Trigonal CaNd2FeO6 from first principles

CaNd2FeO6 was derived from SrLa2FeO6 (R-3; itself made from CaLa2FeO6 by substitution) by replacing Sr by Ca, then replacing La by Nd.

Method
PBEsol: plane-wave DFT (VASP), gave the structure
MACE-MPA-0: machine-learned potential, relaxed for itself

Computing times, on virtual CPUs of a shared server
Method | k-points | One run
PBEsol (VASP) | 7×7×7 | 11 min on 12 CPUs
MACE-MPA-0 | n/a | under 1 s on 1 CPU
One run is the wall time to compute the 10-atom cell from scratch, at fixed geometry with those k-points, plus any analysis of its bands, orbitals and charges, which differs between methods.

A machine-learned potential finds that this structure, once disturbed, distorts and gains at least 7 meV per atom. PBEsol: The 4f electrons are frozen in the core as in Lu3+, so there are no 4f levels or moments; without U the 4f levels lie too near the Fermi level. The spins were started parallel, and another order may lie lower.

Structure
The crystal is trigonal, R-3 (No. 148, hexagonal axes), with a = 5.747 Å, c = 12.967 Å. Its sites are O 18f (0.2458, 0.2891, 0.0832); Fe 3a (0, 0, 0); Ca 3b (0, 0, 1/2); Nd 6c (0, 0, 0.2311). Ca has 6 O at 2.25 Å; Nd has 6 O at 2.31 to 2.47 Å; Fe has 6 O at 1.89 Å.

Stability
At 0 K, MACE-MPA-0 finds no imaginary vibration in a supercell of 80 atoms.

Properties
Property | PBEsol | MACE-MPA-0
Band gap (eV) | 0.09 | n/a
Formation energy (eV/atom) | −2.703 | n/a
Spin moment per atom (μB) | 0.78 | n/a
Volume per atom (Å³) | 12.36 | 13.37
Bulk modulus (GPa) | n/a | 95

The PBEsol gap is so narrow that the bands may be crossed or inverted.